Relaxed structures: SiGe

In SiGe, one Si atom in 16 (site 7 of 8) was replaced by B, Ga or Sb. All runs used one cell of 32 atoms, in which the atoms and the lattice relaxed.

B substituting for Si (site 7 of 8) in SiGe (P21), 1 in 16, relaxed in r2SCAN:
32
Lattice="0.0029 -5.4963 0.0007 -11.0047 0.0058 -0.0085 -0.0073 0.0014 -11.0052" pbc="T T T"
Si -8.228 -4.099 -9.656
Ge -2.748 -4.098 -9.676
Si -5.53 -1.387 -9.677
Ge -0.026 -1.394 -9.649
Si -6.88 -2.723 -8.285
Ge -4.143 -0.045 -8.269
Ge -9.635 -5.458 -8.242
Si -1.372 -2.759 -8.229
Ge -5.479 -4.074 -6.867
Si -8.251 -1.387 -6.917
Si -0.069 -4.119 -6.843
Ge -2.724 -1.391 -6.801
Ge -9.685 -2.695 -5.525
Ge -6.868 -0.045 -5.52
Ge -1.505 -5.334 -5.322
Ge -3.958 -2.915 -5.323
Ge -8.29 -4.138 -4.119
B -2.768 -4.148 -4.076
Si -0.088 -1.359 -4.108
Ge -5.378 -1.341 -4.093
Si -3.949 -5.329 -2.857
Ge -1.546 -2.856 -2.89
Si -9.685 -0.044 -2.762
Ge -6.826 -2.754 -2.725
Si -2.782 -1.346 -1.454
Si -5.416 -4.149 -1.4
Ge -0.038 -4.124 -1.407
Ge -8.264 -1.347 -1.356
Si -4.137 -2.699 -0.058
Si -1.401 -0.046 -0.053
Si -6.829 -5.46 -0.013
Si -9.625 -2.776 -0.009

B substituting for Si (site 7 of 8) in SiGe (P21), 1 in 16, relaxed in PBE:
32
Lattice="0.0032 -5.5467 0.0008 -11.1044 0.0064 -0.0101 -0.0089 0.0016 -11.1047" pbc="T T T"
Si -9.715 -2.805 -11.112
Ge -2.774 -4.132 -9.772
Si -5.588 -1.401 -9.774
Si -8.297 -4.133 -9.749
Ge -0.028 -1.411 -9.739
Si -6.946 -2.742 -8.371
Ge -4.185 -0.051 -8.351
Ge -9.72 -5.502 -8.319
Si -1.384 -2.789 -8.304
Si -8.324 -1.403 -6.99
Si -0.076 -4.154 -6.907
Ge -5.533 -4.104 -6.935
Ge -2.745 -1.407 -6.86
Ge -9.779 -2.714 -5.581
Ge -6.932 -0.051 -5.575
Ge -1.521 -5.375 -5.359
Ge -3.987 -2.951 -5.361
Ge -8.372 -4.179 -4.156
B -2.794 -4.19 -4.102
Si -0.09 -1.369 -4.142
Ge -5.417 -1.348 -4.124
Si -3.977 -5.369 -2.876
Ge -1.568 -2.881 -2.917
Si -9.778 -0.051 -2.787
Ge -6.883 -2.783 -2.744
Si -2.813 -1.354 -1.467
Si -5.457 -4.189 -1.407
Ge -0.038 -4.165 -1.418
Ge -8.338 -1.355 -1.364
Si -4.18 -2.717 -0.065
Si -1.418 -0.053 -0.058
Si -6.885 -5.504 -0.012

Ga substituting for Si (site 7 of 8) in SiGe (P21), 1 in 16, relaxed in r2SCAN:
32
Lattice="-0.0096 -5.5598 0.0005 -11.1014 -0.0193 0.0024 0.0035 0.001 -11.1253" pbc="T T T"
Si -6.93 -5.545 -11.102
Si -9.693 -2.823 -11.108
Ge -2.768 -4.153 -9.767
Si -5.577 -1.419 -9.771
Ge -0.011 -1.407 -9.752
Si -8.302 -4.164 -9.75
Ge -9.696 -5.546 -8.352
Si -6.967 -2.761 -8.398
Si -1.37 -2.816 -8.352
Ge -4.178 -0.029 -8.391
Si -0.011 -4.16 -6.969
Ge -5.586 -4.143 -6.991
Si -8.319 -1.424 -6.985
Ge -2.739 -1.411 -6.971
Ge -1.364 -5.54 -5.557
Ge -9.741 -2.77 -5.584
Ge -4.142 -2.806 -5.553
Ge -6.953 -0.036 -5.587
Ge -8.364 -4.205 -4.151
Ga -2.793 -4.21 -4.109
Si -11.089 -1.385 -4.149
Ge -5.521 -1.381 -4.126
Ge -1.408 -2.728 -2.78
Si -9.735 -0.034 -2.784
Si -4.169 -5.565 -2.711
Ge -6.92 -2.831 -2.743
Ge -11.103 -4.195 -1.373
Ge -8.339 -1.383 -1.355
Si -2.805 -1.38 -1.357
Si -5.531 -4.209 -1.34
Si -4.183 -2.77 -0.019
Si -1.412 -0.019 -0.024

Ga substituting for Si (site 7 of 8) in SiGe (P21), 1 in 16, relaxed in PBE:
32
Lattice="-0.0102 -5.6122 0.0009 -11.2113 -0.0204 0.003 0.0042 0.0019 -11.2355" pbc="T T T"
Si -6.995 -5.592 -11.206
Si -9.783 -2.855 -11.214
Ge -2.795 -4.189 -9.87
Si -5.639 -1.435 -9.875
Ge -0.011 -1.423 -9.852
Si -8.378 -4.2 -9.849
Si -7.041 -2.782 -8.493
Ge -4.223 -0.034 -8.482
Ge -9.787 -5.593 -8.437
Si -1.379 -2.847 -8.437
Ge -5.648 -4.176 -7.069
Si -8.398 -1.441 -7.063
Si -0.01 -4.195 -7.044
Ge -2.759 -1.427 -7.045
Ge -1.372 -5.586 -5.611
Ge -9.84 -2.792 -5.643
Ge -4.179 -2.836 -5.607
Ge -7.023 -0.041 -5.646
Ge -8.452 -4.249 -4.189
Si -11.195 -1.393 -4.187
Ge -5.57 -1.392 -4.158
Ga -2.825 -4.258 -4.137
Ge -6.984 -2.864 -2.762
Ge -1.426 -2.745 -2.805
Si -9.835 -0.04 -2.809
Si -4.212 -5.616 -2.719
Ge -11.214 -4.237 -1.384
Ge -8.422 -1.394 -1.361
Si -2.84 -1.391 -1.363
Si -5.583 -4.253 -1.34
Si -4.23 -2.792 -0.02
Si -1.43 -0.024 -0.027

Sb substituting for Si (site 7 of 8) in SiGe (P21), 1 in 16, relaxed in r2SCAN:
32
Lattice="-0.0015 -5.5783 0.0014 -11.1646 -0.0031 0.0076 0.0088 0.0029 -11.162" pbc="T T T"
Si -6.963 -5.555 -11.123
Si -9.729 -2.813 -11.124
Si -8.336 -4.162 -9.781
Ge -2.772 -4.16 -9.806
Si -5.615 -1.413 -9.804
Ge 0.002 -1.416 -9.787
Ge -9.727 -5.553 -8.381
Si -7.009 -2.755 -8.426
Si -1.359 -2.83 -8.395
Ge -4.207 -0.013 -8.439
Ge -2.749 -1.418 -7.061
Ge -5.65 -4.178 -7.046
Si -11.132 -4.149 -7.02
Si -8.359 -1.415 -7.015
Ge -4.283 -2.697 -5.675
Ge -1.239 -0.083 -5.686
Ge -9.766 -2.772 -5.604
Ge -7.017 -0.018 -5.602
Ge -8.407 -4.207 -4.161
Si -11.085 -1.377 -4.163
Sb -2.795 -4.205 -4.147
Ge -5.613 -1.371 -4.131
Si -9.769 -0.018 -2.776
Ge -6.975 -2.834 -2.726
Ge -1.294 -2.644 -2.659
Si -4.278 -0.075 -2.621
Ge -11.121 -4.231 -1.331
Si -5.584 -4.196 -1.309
Ge -8.388 -1.376 -1.341
Si -2.83 -1.376 -1.307
Si -4.217 -2.775 0.005
Si -1.415 -0.018 0

Sb substituting for Si (site 7 of 8) in SiGe (P21), 1 in 16, relaxed in PBE:
32
Lattice="-0.0031 -5.6286 -0.0009 -11.2792 -0.0062 0.0194 0.0206 -0.0018 -11.2997" pbc="T T T"
Si -7.017 -5.605 -11.248
Si -9.814 -2.849 -11.248
Si -8.405 -4.203 -9.897
Ge -2.792 -4.2 -9.933
Si -5.668 -1.436 -9.925
Ge 0.013 -1.436 -9.909
Ge -9.813 -5.603 -8.477
Si -1.359 -2.864 -8.499
Si -7.076 -2.779 -8.533
Ge -4.246 -0.024 -8.548
Ge -2.764 -1.44 -7.15
Si -11.237 -4.189 -7.103
Ge -5.708 -4.221 -7.139
Si -8.435 -1.439 -7.104
Ge -1.236 -0.082 -5.758
Ge -9.863 -2.795 -5.669
Ge -4.322 -2.727 -5.74
Ge -7.091 -0.027 -5.67
Ge -8.496 -4.254 -4.203
Sb -2.817 -4.251 -4.186
Si -11.193 -1.391 -4.201
Ge -5.665 -1.385 -4.166
Si -9.873 -0.027 -2.802
Ge -7.042 -2.87 -2.745
Ge -1.307 -2.655 -2.689
Si -4.322 -0.075 -2.635
Ge -11.237 -4.276 -1.337
Si -5.634 -4.239 -1.31
Ge -8.471 -1.388 -1.343
Si -2.867 -1.386 -1.316
Si -4.268 -2.793 0.006
Si -1.436 -0.025 -0.004
